Relaxed structures: VMnB2

In VMnB2, every V atom was replaced by Nb or Ta. Each began in the structure of VMnB2, and the atoms and the lattice relaxed within its symmetry.

NbMnB2 (Amm2), spin-polarized, relaxed in PBEsol:
{"group": "Amm2", "cell": {"a": 3.026, "b": 3.149, "c": 8.195}, "sites": [["B", "2a", 0, 0, 0.5644], ["B", "2b", 0.5, 0, 0.4481], ["Mn", "2b", 0.5, 0, 0.1375], ["Nb", "2a", 0, 0, 0.85]]}

TaMnB2 (Amm2), held on the lattice of VMnB2, spin-polarized, relaxed in PBEsol:
{"group": "Amm2", "cell": {"a": 2.922, "b": 2.986, "c": 7.729}, "sites": [["B", "2a", 0, 0, 0.565], ["B", "2b", 0.5, 0, 0.4456], ["Mn", "2b", 0.5, 0, 0.1408], ["Ta", "2a", 0, 0, 0.8486]]}
